Relaxed structures: PtSnS

Films of PtSnS with (100) faces were cut to different thicknesses. Each has the bulk's composition, and bare surfaces. The in-plane lattice was held at the bulk's, and all atoms relaxed.

The (100) surface of PtSnS (Pca21), 6.1 Å film, relaxed in HSE06:
12
Lattice="6.1416 0 0 0 6.1135 0 0 0 17.5215" pbc="T T F"
S 0.674 0.858 6.563
S 5.467 3.915 6.563
Pt 1.407 2.978 7.328
Pt 4.735 6.034 7.328
Sn 3.96 2.334 7.597
Sn 2.182 5.39 7.597
Sn 2.182 2.334 9.924
Sn 3.96 5.39 9.924
Pt 4.735 2.978 10.193
Pt 1.407 6.034 10.193
S 5.467 0.858 10.958
S 0.674 3.915 10.958

The (100) surface of PtSnS (Pca21), 6.1 Å film, relaxed in PBEsol:
12
Lattice="6.1228 0 0 0 6.0953 0 0 0 17.5215" pbc="T T F"
S 0.655 0.867 6.556
S 5.468 3.915 6.556
Pt 1.389 2.959 7.347
Pt 4.734 6.007 7.347
Sn 3.95 2.324 7.599
Sn 2.173 5.372 7.599
Sn 2.173 2.324 9.923
Sn 3.95 5.372 9.923
Pt 4.734 2.959 10.175
Pt 1.389 6.007 10.174
S 5.468 0.867 10.965
S 0.655 3.915 10.965

The (100) surface of PtSnS (Pca21), 6.1 Å film, relaxed in r2SCAN:
12
Lattice="6.1698 0 0 0 6.1477 0 0 0 17.5215" pbc="T T F"
S 0.671 0.866 6.561
S 5.499 3.94 6.561
Pt 1.424 2.993 7.34
Pt 4.745 6.066 7.34
Sn 3.984 2.345 7.597
Sn 2.186 5.419 7.597
Sn 2.186 2.345 9.925
Sn 3.984 5.419 9.925
Pt 4.745 2.993 10.182
Pt 1.424 6.066 10.182
S 5.499 0.866 10.96
S 0.671 3.94 10.96

The (100) surface of PtSnS (Pca21), 9.2 Å film, relaxed in HSE06:
18
Lattice="6.1416 0 0 0 6.1135 0 0 0 20.5798" pbc="T T F"
S 0.673 0.808 6.507
Sn 3.686 2.212 6.851
Pt 4.708 0 7.309
Pt 1.319 3.009 7.289
S 5.33 3.863 7.608
Sn 2.218 5.428 7.784
S 5.43 0.814 9.653
Sn 2.254 2.37 9.74
Pt 4.713 3.061 10.227
Pt 1.429 0.004 10.352
Sn 3.887 5.427 10.84
S 0.711 3.871 10.927
Sn 3.923 2.371 12.796
S 0.812 0.806 12.972
Pt 1.434 3.057 13.271
Pt 4.823 6.065 13.291
Sn 2.455 5.269 13.729
S 5.469 3.865 14.073

The (100) surface of PtSnS (Pca21), 9.2 Å film, relaxed in PBEsol:
18
Lattice="6.1228 0 0 0 6.0953 0 0 0 20.5798" pbc="T T F"
S 0.677 0.828 6.558
Sn 3.673 2.196 6.749
Pt 1.311 3.008 7.299
Pt 4.733 0.029 7.46
S 5.318 3.847 7.675
Sn 2.224 5.408 7.857
S 5.393 0.802 9.632
Sn 2.269 2.334 9.676
Pt 4.717 3.048 10.194
Pt 1.405 0.001 10.386
S 0.729 3.85 10.948
Sn 3.854 5.381 10.904
Sn 3.899 2.36 12.723
S 0.805 0.799 12.905
Pt 1.39 3.077 13.119
Pt 4.812 6.056 13.28
Sn 2.449 5.244 13.83
S 5.446 3.875 14.022

The (100) surface of PtSnS (Pca21), 9.2 Å film, relaxed in r2SCAN:
18
Lattice="6.1698 0 0 0 6.1477 0 0 0 20.5798" pbc="T T F"
S 0.747 0.857 6.54
Sn 3.774 2.261 6.693
Pt 1.407 3.054 7.254
S 5.446 3.955 7.288
Pt 4.808 0.08 7.381
Sn 2.326 5.451 7.731
S 5.431 0.742 9.652
Sn 2.298 2.3 9.658
Pt 1.453 6.059 10.236
Pt 4.717 2.985 10.343
S 0.738 3.816 10.928
Sn 3.872 5.374 10.922
Sn 3.843 2.377 12.849
Pt 1.361 3.154 13.198
S 0.724 0.881 13.292
Pt 4.763 6.127 13.326
Sn 2.396 5.334 13.887
S 5.422 3.931 14.04

The (100) surface of PtSnS (Pca21), 12.2 Å film, relaxed in HSE06:
24
Lattice="6.1416 0 0 0 6.1135 0 0 0 23.6382" pbc="T T F"
S 0.724 0.786 6.494
Sn 3.725 2.182 6.778
Pt 1.36 2.996 7.295
Pt 4.757 6.103 7.316
S 5.353 3.826 7.693
Sn 2.263 5.426 7.831
S 5.432 0.782 9.607
Sn 2.302 2.369 9.685
Pt 4.752 3.085 10.22
Pt 1.464 0.022 10.346
S 0.789 3.861 10.966
Sn 3.93 5.464 10.963
S 0.789 0.805 12.673
Sn 3.93 2.407 12.675
Pt 1.464 3.078 13.292
Pt 4.752 0.029 13.418
S 5.432 3.839 14.031
Sn 2.302 5.426 13.954
Sn 2.263 2.369 15.808
S 5.353 0.769 15.945
Pt 4.757 3.046 16.323
Pt 1.36 6.053 16.343
Sn 3.725 5.239 16.86
S 0.724 3.843 17.145

The (100) surface of PtSnS (Pca21), 12.2 Å film, relaxed in PBEsol:
24
Lattice="6.1228 0 0 0 6.0953 0 0 0 23.6382" pbc="T T F"
S 0.712 0.8 6.541
Sn 3.7 2.167 6.726
Pt 1.341 2.99 7.304
Pt 4.766 6.095 7.433
S 5.337 3.819 7.72
Sn 2.257 5.397 7.883
S 5.412 0.796 9.6
Sn 2.309 2.343 9.658
Pt 4.757 3.081 10.202
Pt 1.442 0.016 10.378
S 0.789 3.851 10.977
Sn 3.914 5.44 10.995
Sn 3.914 2.392 12.643
S 0.789 0.804 12.661
Pt 1.442 3.064 13.26
Pt 4.757 0.033 13.436
S 5.412 3.844 14.038
Sn 2.309 5.39 13.98
Sn 2.257 2.35 15.755
S 5.337 0.771 15.918
Pt 4.766 3.047 16.206
Pt 1.341 6.037 16.334
Sn 3.7 5.214 16.912
S 0.712 3.848 17.098

The (100) surface of PtSnS (Pca21), 12.2 Å film, relaxed in r2SCAN:
24
Lattice="6.1698 0 0 0 6.1477 0 0 0 23.6382" pbc="T T F"
S 0.73 0.811 6.501
Sn 3.747 2.209 6.688
Pt 1.385 3.028 7.272
Pt 4.784 0.027 7.361
S 5.393 3.867 7.6
Sn 2.279 5.455 7.818
S 5.443 0.779 9.586
Sn 2.31 2.364 9.645
Pt 4.753 3.082 10.242
Pt 1.474 0.008 10.324
S 0.788 3.863 10.958
Sn 3.933 5.47 10.956
S 0.788 0.789 12.681
Sn 3.933 2.396 12.682
Pt 1.474 3.082 13.314
Pt 4.753 0.008 13.396
Sn 2.31 5.438 13.994
S 5.443 3.852 14.052
Sn 2.279 2.382 15.82
S 5.393 0.793 16.039
Pt 4.784 3.101 16.277
Pt 1.385 6.102 16.366
Sn 3.747 5.283 16.951
S 0.73 3.885 17.137

The (100) surface of PtSnS (Pca21), 15.3 Å film, relaxed in HSE06:
30
Lattice="6.1416 0 0 0 6.1135 0 0 0 26.6965" pbc="T T F"
S 0.705 0.77 6.497
Sn 3.704 2.166 6.727
Pt 1.338 2.979 7.294
Pt 4.74 6.102 7.338
S 5.321 3.8 7.73
Sn 2.244 5.407 7.837
S 5.389 0.761 9.589
Sn 2.277 2.354 9.665
Pt 4.719 3.088 10.212
Pt 1.436 0.007 10.33
S 0.771 3.854 10.975
Sn 3.89 5.463 10.984
S 0.771 0.798 12.646
Sn 3.895 2.418 12.646
Pt 1.431 3.107 13.286
Pt 4.711 0.05 13.41
S 5.37 3.855 14.05
Sn 2.247 5.474 14.05
S 5.371 0.797 15.721
Sn 2.251 2.407 15.713
Pt 4.706 3.064 16.366
Pt 1.423 0.031 16.485
Sn 3.865 5.411 17.031
S 0.753 3.818 17.107
Sn 3.898 2.35 18.86
S 0.821 0.743 18.967
Pt 1.402 3.045 19.359
Pt 4.804 6.036 19.402
Sn 2.438 5.223 19.97
S 5.436 3.827 20.2

The (100) surface of PtSnS (Pca21), 15.3 Å film, relaxed in PBEsol:
30
Lattice="6.1228 0 0 0 6.0953 0 0 0 26.6965" pbc="T T F"
S 0.689 0.788 6.544
Sn 3.681 2.156 6.701
Pt 1.318 2.974 7.306
Pt 4.742 6.087 7.435
S 5.31 3.802 7.749
Sn 2.237 5.381 7.882
S 5.376 0.777 9.599
Sn 2.283 2.326 9.648
Pt 4.723 3.077 10.203
Pt 1.417 6.094 10.365
S 0.767 3.843 10.985
Sn 3.878 5.434 11.012
S 0.763 0.802 12.642
Sn 3.879 2.403 12.632
Pt 1.409 3.097 13.266
Pt 4.714 0.049 13.43
S 5.36 3.85 14.055
Sn 2.244 5.451 14.064
S 5.355 0.795 15.711
Sn 2.245 2.386 15.684
Pt 4.706 3.047 16.332
Pt 1.4 0.029 16.494
Sn 3.84 5.373 17.048
S 0.746 3.825 17.098
Sn 3.886 2.333 18.815
S 0.812 0.754 18.948
Pt 1.381 3.04 19.262
Pt 4.805 6.021 19.39
Sn 2.442 5.204 19.995
S 5.434 3.835 20.153

The (100) surface of PtSnS (Pca21), 15.3 Å film, relaxed in r2SCAN:
30
Lattice="6.1698 0 0 0 6.1477 0 0 0 26.6965" pbc="T T F"
S 0.72 0.79 6.493
Sn 3.741 2.194 6.63
Pt 1.374 3.005 7.267
Pt 4.772 0.02 7.356
S 5.369 3.828 7.68
Sn 2.271 5.434 7.812
S 5.415 0.759 9.563
Sn 2.298 2.351 9.623
Pt 4.732 3.098 10.213
Pt 1.461 6.142 10.299
S 0.784 3.861 10.959
Sn 3.913 5.481 10.976
S 0.771 0.799 12.639
Sn 3.915 2.428 12.647
Pt 1.45 3.123 13.295
Pt 4.72 0.049 13.402
Sn 2.255 5.502 14.05
S 5.399 3.873 14.057
S 5.386 0.787 15.738
Sn 2.257 2.407 15.721
Pt 4.709 3.068 16.398
Pt 1.438 0.024 16.483
S 0.755 3.833 17.133
Sn 3.872 5.425 17.074
Sn 3.899 2.36 18.885
S 0.801 0.755 19.017
Pt 1.398 3.094 19.341
Pt 4.795 6.079 19.429
Sn 2.429 5.268 20.067
S 5.45 3.864 20.204
